Relaxed structures: TiAuIn2

A uniaxial stress strained TiAuIn2 along [001]. Positive strain is tensile. The atoms and the rest of the lattice relaxed, so that the only stress is the imposed one.

TiAuIn2 (P4/mmm), relaxed in optB88-vdW (VASP):
{"group": "P4/mmm", "cell": {"a": 4.36, "c": 4.119}, "sites": [["Au", "1c", 0.5, 0.5, 0], ["In", "2e", 0, 0.5, 0.5], ["Ti", "1a", 0, 0, 0]]}

TiAuIn2 (P4/mmm), relaxed in MS2 (GPAW):
{"group": "P4/mmm", "cell": {"a": 4.28, "c": 4.084}, "sites": [["Au", "1c", 0.5, 0.5, 0], ["In", "2e", 0, 0.5, 0.5], ["Ti", "1a", 0, 0, 0]]}

TiAuIn2 (P4/mmm), relaxed in HSE12s+SOC (our DFT code):
{"group": "P4/mmm", "cell": {"a": 4.306, "c": 4.099}, "sites": [["Au", "1c", 0.5, 0.5, 0], ["In", "2e", 0, 0.5, 0.5], ["Ti", "1a", 0, 0, 0]]}

TiAuIn2 (P4/mmm), relaxed in rev-vdW-DF2 (CP2K):
{"group": "P4/mmm", "cell": {"a": 4.343, "c": 4.115}, "sites": [["Au", "1c", 0.5, 0.5, 0], ["In", "2e", 0, 0.5, 0.5], ["Ti", "1a", 0, 0, 0]]}

TiAuIn2 (P4/mmm), -1.2% uniaxial strain along [001], relaxed in r2SCAN (our DFT code):
{"group": "P4/mmm", "cell": {"a": 4.343, "c": 4.044}, "sites": [["Au", "1c", 0.5, 0.5, 0], ["In", "2e", 0, 0.5, 0.5], ["Ti", "1a", 0, 0, 0]]}

TiAuIn2 (P4/mmm), -1.2% uniaxial strain along [001], relaxed in PBEsol (our DFT code):
{"group": "P4/mmm", "cell": {"a": 4.31, "c": 4.014}, "sites": [["Au", "1c", 0.5, 0.5, 0], ["In", "2e", 0, 0.5, 0.5], ["Ti", "1a", 0, 0, 0]]}

TiAuIn2 (P4/mmm), -1.2% uniaxial strain along [001], relaxed in MS2 (GPAW):
{"group": "P4/mmm", "cell": {"a": 4.299, "c": 4.034}, "sites": [["Au", "1c", 0.5, 0.5, 0], ["In", "2e", 0, 0.5, 0.5], ["Ti", "1a", 0, 0, 0]]}

TiAuIn2 (P4/mmm), -1.2% uniaxial strain along [001], relaxed in HSE06 (our DFT code):
{"group": "P4/mmm", "cell": {"a": 4.342, "c": 4.039}, "sites": [["Au", "1c", 0.5, 0.5, 0], ["In", "2e", 0, 0.5, 0.5], ["Ti", "1a", 0, 0, 0]]}

TiAuIn2 (P4/mmm), -1.2% uniaxial strain along [001], relaxed in HSE12s+SOC (our DFT code):
{"group": "P4/mmm", "cell": {"a": 4.326, "c": 4.049}, "sites": [["Au", "1c", 0.5, 0.5, 0], ["In", "2e", 0, 0.5, 0.5], ["Ti", "1a", 0, 0, 0]]}

TiAuIn2 (P4/mmm), -2.4% uniaxial strain along [001], relaxed in r2SCAN (our DFT code):
{"group": "P4/mmm", "cell": {"a": 4.363, "c": 3.995}, "sites": [["Au", "1c", 0.5, 0.5, 0], ["In", "2e", 0, 0.5, 0.5], ["Ti", "1a", 0, 0, 0]]}

TiAuIn2 (P4/mmm), -2.4% uniaxial strain along [001], relaxed in PBEsol (our DFT code):
{"group": "P4/mmm", "cell": {"a": 4.33, "c": 3.965}, "sites": [["Au", "1c", 0.5, 0.5, 0], ["In", "2e", 0, 0.5, 0.5], ["Ti", "1a", 0, 0, 0]]}

TiAuIn2 (P4/mmm), -2.4% uniaxial strain along [001], relaxed in MS2 (GPAW):
{"group": "P4/mmm", "cell": {"a": 4.318, "c": 3.985}, "sites": [["Au", "1c", 0.5, 0.5, 0], ["In", "2e", 0, 0.5, 0.5], ["Ti", "1a", 0, 0, 0]]}

TiAuIn2 (P4/mmm), -2.4% uniaxial strain along [001], relaxed in HSE06 (our DFT code):
{"group": "P4/mmm", "cell": {"a": 4.359, "c": 3.99}, "sites": [["Au", "1c", 0.5, 0.5, 0], ["In", "2e", 0, 0.5, 0.5], ["Ti", "1a", 0, 0, 0]]}

TiAuIn2 (P4/mmm), -2.4% uniaxial strain along [001], relaxed in HSE12s+SOC (our DFT code):
{"group": "P4/mmm", "cell": {"a": 4.345, "c": 4.0}, "sites": [["Au", "1c", 0.5, 0.5, 0], ["In", "2e", 0, 0.5, 0.5], ["Ti", "1a", 0, 0, 0]]}

TiAuIn2 (P4/mmm), -3.6% uniaxial strain along [001], relaxed in r2SCAN (our DFT code):
{"group": "P4/mmm", "cell": {"a": 4.385, "c": 3.945}, "sites": [["Au", "1c", 0.5, 0.5, 0], ["In", "2e", 0, 0.5, 0.5], ["Ti", "1a", 0, 0, 0]]}

TiAuIn2 (P4/mmm), -3.6% uniaxial strain along [001], relaxed in PBEsol (our DFT code):
{"group": "P4/mmm", "cell": {"a": 4.352, "c": 3.917}, "sites": [["Au", "1c", 0.5, 0.5, 0], ["In", "2e", 0, 0.5, 0.5], ["Ti", "1a", 0, 0, 0]]}

TiAuIn2 (P4/mmm), -3.6% uniaxial strain along [001], relaxed in optB88-vdW (VASP):
{"group": "P4/mmm", "cell": {"a": 4.424, "c": 3.971}, "sites": [["Au", "1c", 0.5, 0.5, 0], ["In", "2e", 0, 0.5, 0.5], ["Ti", "1a", 0, 0, 0]]}

TiAuIn2 (P4/mmm), -3.6% uniaxial strain along [001], relaxed in MS2 (GPAW):
{"group": "P4/mmm", "cell": {"a": 4.34, "c": 3.936}, "sites": [["Au", "1c", 0.5, 0.5, 0], ["In", "2e", 0, 0.5, 0.5], ["Ti", "1a", 0, 0, 0]]}

TiAuIn2 (P4/mmm), -3.6% uniaxial strain along [001], relaxed in HSE06 (our DFT code):
{"group": "P4/mmm", "cell": {"a": 4.379, "c": 3.941}, "sites": [["Au", "1c", 0.5, 0.5, 0], ["In", "2e", 0, 0.5, 0.5], ["Ti", "1a", 0, 0, 0]]}

TiAuIn2 (P4/mmm), -3.6% uniaxial strain along [001], relaxed in HSE12s+SOC (our DFT code):
{"group": "P4/mmm", "cell": {"a": 4.365, "c": 3.951}, "sites": [["Au", "1c", 0.5, 0.5, 0], ["In", "2e", 0, 0.5, 0.5], ["Ti", "1a", 0, 0, 0]]}

TiAuIn2 (P4/mmm), -3.6% uniaxial strain along [001], relaxed in rev-vdW-DF2 (CP2K):
{"group": "P4/mmm", "cell": {"a": 4.405, "c": 3.967}, "sites": [["Au", "1c", 0.5, 0.5, 0], ["In", "2e", 0, 0.5, 0.5], ["Ti", "1a", 0, 0, 0]]}

TiAuIn2 (P4/mmm), -3.6% uniaxial strain along [001], other dimensions held, relaxed in r2SCAN (our DFT code):
{"group": "P4/mmm", "cell": {"a": 4.324, "c": 3.945}, "sites": [["Au", "1c", 0.5, 0.5, 0], ["In", "2e", 0, 0.5, 0.5], ["Ti", "1a", 0, 0, 0]]}

TiAuIn2 (P4/mmm), -3.6% uniaxial strain along [001], other dimensions held, relaxed in PBEsol (our DFT code):
{"group": "P4/mmm", "cell": {"a": 4.292, "c": 3.917}, "sites": [["Au", "1c", 0.5, 0.5, 0], ["In", "2e", 0, 0.5, 0.5], ["Ti", "1a", 0, 0, 0]]}

TiAuIn2 (P4/mmm), -3.6% uniaxial strain along [001], other dimensions held, relaxed in MS2 (GPAW):
{"group": "P4/mmm", "cell": {"a": 4.28, "c": 3.936}, "sites": [["Au", "1c", 0.5, 0.5, 0], ["In", "2e", 0, 0.5, 0.5], ["Ti", "1a", 0, 0, 0]]}

TiAuIn2 (P4/mmm), -3.6% uniaxial strain along [001], other dimensions held, relaxed in HSE06 (our DFT code):
{"group": "P4/mmm", "cell": {"a": 4.324, "c": 3.941}, "sites": [["Au", "1c", 0.5, 0.5, 0], ["In", "2e", 0, 0.5, 0.5], ["Ti", "1a", 0, 0, 0]]}

TiAuIn2 (P4/mmm), -3.6% uniaxial strain along [001], other dimensions held, relaxed in HSE12s+SOC (our DFT code):
{"group": "P4/mmm", "cell": {"a": 4.307, "c": 3.951}, "sites": [["Au", "1c", 0.5, 0.5, 0], ["In", "2e", 0, 0.5, 0.5], ["Ti", "1a", 0, 0, 0]]}
